Relaxed structures: ZrSn3Se8

In ZrSn3Se8, one Se atom in 16 (site 1 of 3) was replaced by As or Bi. All runs used one cell of 24 atoms, in which the atoms and the lattice relaxed.

As substituting for Se (site 1 of 3) in ZrSn3Se8 (P2/m), 1 in 16, relaxed in r2SCAN+D3(BJ):
24
Lattice="-5.5915 0 6.6528 6.0131 0 7.0104 -5.8023 7.8884 -0.1788" pbc="T T T"
Se -4.146 6.041 1.869
Sn -5.506 4.233 3.143
Zr 0.037 0 3.27
Se -7.006 6.008 4.417
Se -1.204 1.881 4.596
Se -1.842 6.119 4.696
Se -4.345 0 5.442
As 2.198 0 5.404
Se -4.148 3.714 5.42
Se 1.655 4.174 5.599
Sn -5.778 1.927 6.615
Sn -5.267 5.888 6.787
Sn 0.025 5.961 6.794
Sn 0.535 2.001 6.966
Se -1.138 0 7.877
Se -6.99 4.014 7.857
Se -1.188 3.875 8.036
Se 4.365 0 8.263
Se -3.935 1.847 8.701
Se -4.09 5.949 9.259
Se 1.712 1.939 9.437
Sn -5.295 3.655 9.975
Zr 0.019 0 10.219
Se -1.631 1.77 11.527

As substituting for Se (site 1 of 3) in ZrSn3Se8 (P2/m), 1 in 16, relaxed in rVV10:
24
Lattice="-5.6084 0 6.9446 5.874 0 7.1856 -5.7412 8.1117 -0.1205" pbc="T T T"
Se -4.097 6.212 2.034
Zr -0.027 0 3.26
Sn -5.535 4.376 3.355
Sn 0.206 3.736 3.475
Se -6.971 6.303 4.653
Se -1.23 1.809 4.773
Se -1.871 6.297 4.799
As 2.199 0 5.387
Se -4.309 0 5.683
Se -4.08 3.846 5.688
Se 1.661 4.266 5.809
Sn -5.745 2 6.907
Sn -0.004 6.112 7.027
Sn -5.351 6.016 7.163
Sn 0.39 2.096 7.283
Se -1.287 0 8.228
Se -7.118 4.086 8.153
Se -1.377 4.026 8.273
Se 4.145 0 8.438
Se -3.965 1.899 9.099
Se -4.11 6.124 9.695
Se 1.631 1.988 9.816
Zr -0.035 0 10.551
Se -1.738 1.815 11.864

Bi substituting for Se (site 1 of 3) in ZrSn3Se8 (P2/m), 1 in 16, relaxed in r2SCAN+D3(BJ):
24
Lattice="-5.6764 0 6.7206 6.1174 0 7.0885 -5.8969 7.7752 -0.1839" pbc="T T T"
Se -4.362 5.905 2.012
Zr -0.202 0 3.031
Sn -5.82 4.046 3.316
Sn 0.077 3.73 3.499
Se -7.122 6.034 4.523
Se -1.225 1.741 4.707
Se -1.565 5.888 4.662
Bi 2.046 0 5.372
Se -4.153 3.729 5.503
Se -4.331 0 5.57
Se 1.743 4.047 5.687
Sn -5.755 1.964 6.658
Sn 0.142 5.811 6.842
Sn -5.368 5.777 6.943
Sn 0.529 1.998 7.127
Se -7.119 3.97 7.86
Se -1.222 3.805 8.043
Se -1.169 0 8.122
Se 4.33 0 8.099
Se -4.141 1.87 8.916
Se -4.051 5.803 9.304
Se 1.845 1.972 9.488
Zr 0.238 0 10.297
Se -1.345 1.887 11.567

Bi substituting for Se (site 1 of 3) in ZrSn3Se8 (P2/m), 1 in 16, relaxed in rVV10:
24
Lattice="-5.677 0 7.0129 5.9524 0 7.2568 -5.8147 8.0138 -0.122" pbc="T T T"
Se -4.247 6.142 2.138
Zr -0.233 0 3.089
Sn -5.706 4.252 3.469
Sn 0.109 3.762 3.591
Se -7.066 6.291 4.709
Se -1.251 1.722 4.831
Se -1.686 6.102 4.801
Bi 2.037 0 5.45
Se -4.32 0 5.797
Se -4.089 3.842 5.778
Se 1.726 4.172 5.9
Sn -5.756 2.032 6.93
Sn 0.058 5.982 7.052
Sn -5.414 5.958 7.301
Sn 0.401 2.056 7.423
Se -7.193 4.057 8.183
Se 4.102 0 8.325
Se -1.378 3.957 8.305
Se -1.323 0 8.44
Se -4.11 1.872 9.273
Se -4.089 6.021 9.756
Se 1.726 1.993 9.878
Zr 0.085 0 10.649
Se -1.548 1.912 11.936
